Relaxed structures: In2GaSe2S

One point defect at a time was put into In2GaSe2S: Se vacancy (site 3 of 4); In vacancy (next to 1 Ga and 3 S). The perfect cell has 36 atoms. Its lattice was held, and the atoms relaxed.

In2GaSe2S (P3m1), relaxed in rVV10:
{"group": "P3m1", "cell": {"a": 3.967, "c": 24.457}, "sites": [["Ga", "1b", "1/3", "2/3", 0.7755], ["Ga", "1c", "2/3", "1/3", 0.3333], ["In", "1a", 0, 0, 0.0017], ["In", "1a", 0, 0, 0.1176], ["In", "1b", "1/3", "2/3", 0.6664], ["In", "1c", "2/3", "1/3", 0.4421], ["S", "1a", 0, 0, 0.6187], ["S", "1c", "2/3", "1/3", 0.1655], ["Se", "1a", 0, 0, 0.8219], ["Se", "1b", "1/3", "2/3", 0.2869], ["Se", "1b", "1/3", "2/3", 0.4975], ["Se", "1c", "2/3", "1/3", 0.9459]]}

A neutral Se vacancy (site 3 of 4) in In2GaSe2S (P3m1), 36-atom cell, relaxed in rVV10:
35
Lattice="-5.9504 -3.4355 0 0 6.871 0 0 0 -24.4573" pbc="T T T"
In -3.939 -0.023 -24.429
In -5.916 3.407 -24.402
In -1.948 3.408 -24.402
In -3.934 -0.027 -21.601
In -5.916 3.417 -21.567
In -1.957 3.402 -21.566
S -5.915 1.117 -20.392
S -1.962 1.103 -20.399
S -3.927 4.571 -20.4
Se -5.913 -1.419 -17.503
Se -3.706 2.401 -17.503
Ga -0.463 4.854 -17.133
Ga -1.896 1.602 -16.038
Ga -4.314 4.285 -16.04
In -0.02 4.6 -14.132
In -3.978 -2.278 -13.389
In -1.993 1.159 -13.388
Se -4.125 2.214 -12.282
Se -0.006 2.477 -12.282
Se -1.861 5.662 -12.294
S -3.955 -0.005 -9.313
S -5.943 3.436 -9.315
S -1.978 3.433 -9.315
In -5.942 -1.146 -8.153
In -3.96 2.287 -8.153
In -1.974 5.722 -8.15
Ga -5.939 -1.15 -5.485
Ga -3.955 2.285 -5.485
Ga -1.97 5.72 -5.483
Se -3.955 -0.006 -4.349
Se -5.937 3.43 -4.349
Se -1.971 3.429 -4.349
Se -5.927 1.124 -1.321
Se -1.944 1.122 -1.314
Se -3.933 4.547 -1.313

A neutral In vacancy (next to 1 Ga and 3 S) in In2GaSe2S (P3m1), 36-atom cell, spin-polarized, relaxed in rVV10:
{"group": "P31m", "cell": {"a": 6.871, "c": 24.457}, "sites": [["Ga", "1a", 0, 0, 0.2062], ["Ga", "2b", "1/3", "2/3", 0.242], ["Ga", "3c", 0, 0.332, 0.662], ["In", "2b", "1/3", "2/3", 0.3587], ["In", "3c", 0, 0.327, 0.5527], ["In", "3c", 0, 0.6666, 0.9995], ["In", "3c", 0, 0.6667, 0.8832], ["S", "3c", 0, 0.3334, 0.8351], ["S", "3c", 0, 0.7122, 0.3671], ["Se", "1a", 0, 0, 0.4944], ["Se", "1a", 0, 0, 0.7093], ["Se", "2b", "1/3", "2/3", 0.4983], ["Se", "2b", "1/3", "2/3", 0.7083], ["Se", "3c", 0, 0.3333, 0.0557], ["Se", "3c", 0, 0.6571, 0.1856]]}
